Relaxed structures: CeNiSn

The crystal structure of CeNiSn was changed from P63/mmc to Pnma or Pna21. The composition was held, and the atoms and the lattice relaxed within each structure's symmetry.

CeNiSn (P63/mmc), unstable to distortion according to a learned potential, relaxed in PBEsol (VASP):
{"group": "P6_3/mmc", "cell": {"a": 4.441, "c": 7.406}, "sites": [["Ce", "2a", 0, 0, 0], ["Ni", "2c", "1/3", "2/3", 0.25], ["Sn", "2d", "1/3", "2/3", 0.75]]}

CeNiSn (P63/mmc), unstable to distortion according to a learned potential, relaxed in PBE (CP2K):
{"group": "P6_3/mmc", "cell": {"a": 4.54, "c": 7.729}, "sites": [["Ce", "2a", 0, 0, 0], ["Ni", "2c", "1/3", "2/3", 0.25], ["Sn", "2d", "1/3", "2/3", 0.75]]}

CeNiSn (Pnma), relaxed in PBEsol (VASP):
{"group": "Pnma", "cell": {"a": 7.345, "b": 4.531, "c": 7.33}, "sites": [["Ce", "4c", 0.0239, 0.75, 0.6908], ["Ni", "4c", 0.1957, 0.25, 0.9242], ["Sn", "4c", 0.1797, 0.75, 0.0948]]}
